Relaxed structures: Nd2CuO4

In Nd2CuO4, every Cu atom was replaced by Mn or Ni. Each began in the structure of Nd2CuO4, and the atoms and the lattice relaxed within its symmetry.

Nd2NiO4 (I4/mmm), spin-polarized, relaxed in PBE:
{"group": "I4/mmm", "cell": {"a": 3.885, "c": 12.09}, "sites": [["Nd", "4e", 0, 0, 0.3535], ["Ni", "2a", 0, 0, 0], ["O", "4c", 0, 0.5, 0], ["O", "4d", 0, 0.5, 0.25]]}

Nd2MnO4 (I4/mmm), held on the lattice of Nd2CuO4, spin-polarized, relaxed in PBE:
{"group": "I4/mmm", "cell": {"a": 3.95, "c": 11.984}, "sites": [["Mn", "2a", 0, 0, 0], ["Nd", "4e", 0, 0, 0.3493], ["O", "4c", 0, 0.5, 0], ["O", "4d", 0, 0.5, 0.25]]}
